Relaxed structures: Sc3Ni7B2

One point defect at a time was put into Sc3Ni7B2: Sc vacancy (16-fold site); Ni vacancy (12-fold site); N interstitial. The perfect cell has 36 atoms. Its lattice was held, and the atoms relaxed.

Sc3Ni7B2 (C2/m), relaxed in r2SCAN:
{"group": "C2/m", "cell": {"a": 8.479, "b": 4.895, "c": 7.448, "beta": 112.3}, "sites": [["B", "4i", 0.1665, 0.5, 0.0018], ["Ni", "2d", 0, 0.5, 0.5], ["Ni", "4i", 0.0691, 0.5, 0.2081], ["Ni", "8j", 0.1805, 0.2509, 0.7927], ["Sc", "2a", 0, 0, 0], ["Sc", "4i", 0.1439, 0, 0.4314]]}

A neutral Sc vacancy (16-fold site) in Sc3Ni7B2 (C2/m), 36-atom cell, relaxed in r2SCAN:
35
Lattice="2.4476 -1.4131 -6.8913 0 -8.4787 0 -7.3428 -4.2394 0" pbc="T T T"
B -0.007 -8.471 -6.866
B -2.413 -4.259 -6.864
B 2.437 -4.237 -6.866
Sc -0.022 -5.64 -6.685
Ni -3.651 -12.023 -5.46
Ni -4.827 -9.914 -5.484
Ni 0 -9.882 -5.456
Ni -3.68 -7.777 -5.456
Ni -1.276 -7.815 -5.485
Ni 1.277 -7.82 -5.484
Ni -2.505 -5.677 -5.473
Ni -1.231 -3.471 -5.473
Ni 1.235 -3.466 -5.485
Sc -2.446 -9.873 -3.84
Sc -4.911 -5.664 -3.84
Ni -4.787 -11.367 -3.444
Ni -2.538 -7.101 -3.443
Ni -0.015 -2.73 -3.443
Sc -5.362 -8.752 -3.142
Sc 0.003 -7.938 -3.142
Sc -2.083 -4.45 -3.055
Ni -6.096 -10.612 -1.366
Ni -3.666 -10.615 -1.422
Ni -2.442 -8.466 -1.439
Ni -6.127 -6.371 -1.439
Ni -3.659 -6.355 -1.419
Ni -1.234 -6.356 -1.358
Ni -4.878 -4.236 -1.422
Ni -0.007 -4.232 -1.358
Ni -1.221 -2.132 -1.419
B -7.32 -9.905 -0.001
B -2.45 -9.873 -0.022
Sc -4.854 -8.461 -0.05
B -4.913 -5.66 -0.022
Sc 0.005 -0.045 -0.05

A neutral Sc vacancy (16-fold site) in Sc3Ni7B2 (C2/m), 36-atom cell, relaxed in PBEsol:
35
Lattice="2.4314 -1.4038 -6.8828 0 -8.4227 0 -7.2943 -4.2114 0" pbc="T T T"
B -0.011 -8.418 -6.861
B -2.397 -4.232 -6.86
B 2.422 -4.204 -6.861
Sc -0.019 -5.604 -6.682
Ni -3.627 -11.944 -5.45
Ni -4.8 -9.845 -5.468
Ni -1.264 -7.761 -5.466
Ni 1.263 -7.766 -5.468
Ni -2.484 -5.637 -5.455
Ni -1.223 -3.453 -5.455
Ni 1.226 -3.448 -5.466
Ni -0.002 -9.816 -5.44
Ni -3.657 -7.725 -5.44
Sc -2.43 -9.811 -3.844
Sc -4.876 -5.625 -3.844
Ni -4.76 -11.29 -3.443
Ni -2.518 -7.054 -3.439
Ni -0.013 -2.715 -3.439
Sc -5.3 -8.679 -3.124
Sc 0.003 -7.916 -3.124
Sc -2.084 -4.412 -3.042
Ni -6.057 -10.541 -1.377
Ni -3.638 -10.546 -1.431
Ni -2.43 -8.413 -1.447
Ni -6.086 -6.323 -1.447
Ni -3.64 -6.316 -1.428
Ni -1.227 -6.316 -1.369
Ni -4.843 -4.21 -1.431
Ni -0.007 -4.203 -1.369
Ni -1.213 -2.112 -1.428
B -7.274 -9.838 -0.002
B -2.434 -9.808 -0.019
Sc -4.826 -8.406 -0.045
B -4.88 -5.622 -0.019
Sc 0.004 -0.04 -0.045

A neutral Ni vacancy (12-fold site) in Sc3Ni7B2 (C2/m), 36-atom cell, relaxed in r2SCAN:
35
Lattice="2.4476 -1.4131 -6.8913 0 -8.4787 0 -7.3428 -4.2394 0" pbc="T T T"
B -4.876 -8.471 -6.868
Sc -4.865 -5.67 -6.882
B -2.445 -4.26 -6.868
B -2.092 -7.271 -6.784
B -0.376 -8.262 -6.718
Ni -3.683 -12.021 -5.463
Ni -4.895 -9.901 -5.456
Ni -0.042 -9.844 -5.522
Ni -3.586 -7.786 -5.519
Ni 1.161 -7.76 -5.522
Ni -2.393 -5.719 -5.519
Ni -1.216 -3.529 -5.456
Ni 1.226 -3.518 -5.463
Sc -2.453 -9.903 -3.909
Sc -4.933 -5.631 -3.939
Sc 0.007 -5.642 -3.909
Ni -2.387 -7.101 -3.492
Ni -4.931 -11.339 -3.444
Ni 0.012 -2.778 -3.444
Sc -4.879 -8.458 -3.009
Sc -2.457 -4.264 -3.009
Sc -0.009 -8.474 -2.943
Ni -3.673 -6.358 -1.597
Ni -6.132 -10.626 -1.413
Ni -3.678 -10.598 -1.442
Ni -2.467 -8.431 -1.382
Ni -6.085 -6.364 -1.379
Ni -1.274 -6.366 -1.382
Ni -4.874 -4.267 -1.379
Ni -0.003 -4.234 -1.442
Ni -1.207 -2.095 -1.413
B -2.457 -9.868 -0.008
Sc -4.912 -8.501 -0.025
B -0.025 -5.656 -0.008
Sc -2.437 -4.213 -0.025

A neutral Ni vacancy (12-fold site) in Sc3Ni7B2 (C2/m), 36-atom cell, relaxed in PBEsol:
35
Lattice="2.4314 -1.4038 -6.8828 0 -8.4227 0 -7.2943 -4.2114 0" pbc="T T T"
B -4.849 -8.423 -6.86
Sc -4.836 -5.631 -6.871
B -2.424 -4.223 -6.86
B -2.07 -7.228 -6.79
B -0.385 -8.201 -6.728
Ni -0.048 -9.774 -5.508
Ni -3.559 -7.739 -5.507
Ni 1.146 -7.705 -5.508
Ni -2.371 -5.683 -5.507
Ni -3.66 -11.946 -5.444
Ni -4.863 -9.833 -5.43
Ni -1.21 -3.506 -5.43
Ni 1.221 -3.491 -5.444
Sc -2.433 -9.831 -3.912
Sc -4.894 -5.597 -3.94
Sc 0.003 -5.611 -3.912
Ni -2.352 -7.065 -3.495
Ni -4.904 -11.272 -3.439
Ni 0.016 -2.751 -3.439
Sc -4.85 -8.406 -2.995
Sc -2.44 -4.231 -2.995
Sc -0.003 -8.421 -2.93
Ni -3.652 -6.314 -1.628
Ni -3.653 -10.526 -1.456
Ni -0.005 -4.208 -1.456
Ni -6.094 -10.554 -1.419
Ni -2.454 -8.375 -1.379
Ni -6.044 -6.322 -1.376
Ni -1.268 -6.321 -1.379
Ni -4.841 -4.239 -1.376
Ni -1.201 -2.08 -1.419
B -2.447 -9.81 -0.003
Sc -4.885 -8.452 -0.024
B -0.022 -5.61 -0.003
Sc -2.417 -4.178 -0.024

A neutral N interstitial in Sc3Ni7B2 (C2/m), 36-atom cell, relaxed in r2SCAN:
37
Lattice="2.4476 -1.4131 -6.8913 0 -8.4787 0 -7.3428 -4.2394 0" pbc="T T T"
Sc 2.412 -9.889 -6.884
B -4.892 -8.478 -6.862
B 0.038 -2.862 -6.856
B 0.027 -8.487 -6.831
Sc 0.071 -5.696 -6.836
Ni -2.445 -5.65 -5.672
Ni -3.663 -11.969 -5.498
Ni -3.651 -7.797 -5.484
Ni -1.215 -7.794 -5.47
Ni -1.216 -3.5 -5.498
Ni -4.891 -9.898 -5.442
Ni 0.032 -9.903 -5.431
Ni 1.248 -7.763 -5.417
Ni 1.242 -3.533 -5.413
Sc -2.418 -9.83 -3.963
Sc -4.652 -5.63 -3.87
N -2.453 -5.607 -3.856
Sc -0.246 -5.613 -3.864
Ni -4.875 -11.286 -3.437
Ni 0.002 -2.813 -3.439
Ni -2.435 -7.325 -3.326
Sc -4.96 -8.535 -2.999
Sc 0.105 -8.517 -2.989
Sc -2.455 -3.929 -2.828
Ni -6.121 -10.586 -1.461
Ni -6.109 -6.386 -1.451
Ni -3.672 -10.552 -1.402
Ni -3.662 -6.436 -1.388
Ni -1.198 -6.413 -1.372
Ni -4.882 -4.231 -1.386
Ni -0.002 -4.236 -1.407
Ni -1.182 -2.094 -1.396
Ni -2.417 -8.509 -1.344
B -4.879 -5.712 -0.055
B -4.902 -11.231 -0.036
Sc -4.886 -8.464 -0.017
B 0.001 -5.655 -0.005

A neutral N interstitial in Sc3Ni7B2 (C2/m), 36-atom cell, relaxed in PBEsol:
37
Lattice="2.4314 -1.4038 -6.8828 0 -8.4227 0 -7.2943 -4.2114 0" pbc="T T T"
Sc 2.399 -9.822 -6.877
B -4.86 -8.421 -6.855
B 0.026 -8.423 -6.828
Sc 0.067 -5.658 -6.826
B 0.038 -2.845 -6.845
Ni -2.429 -5.615 -5.659
Ni -3.639 -11.896 -5.476
Ni -3.627 -7.745 -5.468
Ni -1.206 -7.741 -5.454
Ni -1.209 -3.482 -5.478
Ni -4.859 -9.832 -5.425
Ni 0.032 -9.834 -5.419
Ni 1.236 -7.711 -5.4
Ni 1.236 -3.509 -5.396
Sc -2.404 -9.78 -3.966
Sc -4.628 -5.586 -3.873
Sc -0.236 -5.573 -3.866
N -2.436 -5.571 -3.846
Ni -4.843 -11.212 -3.429
Ni 0.001 -2.793 -3.434
Ni -2.418 -7.289 -3.333
Sc -4.919 -8.473 -2.989
Sc 0.095 -8.461 -2.979
Sc -2.438 -3.909 -2.808
Ni -6.082 -10.515 -1.47
Ni -6.067 -6.343 -1.461
Ni -3.648 -10.48 -1.41
Ni -3.636 -6.385 -1.409
Ni -1.192 -6.363 -1.389
Ni -4.851 -4.205 -1.39
Ni -0.001 -4.208 -1.414
Ni -1.174 -2.078 -1.403
Ni -2.401 -8.451 -1.345
B -4.845 -5.684 -0.055
B -4.872 -11.153 -0.035
Sc -4.852 -8.406 -0.018
B 0.001 -5.619 -0.002
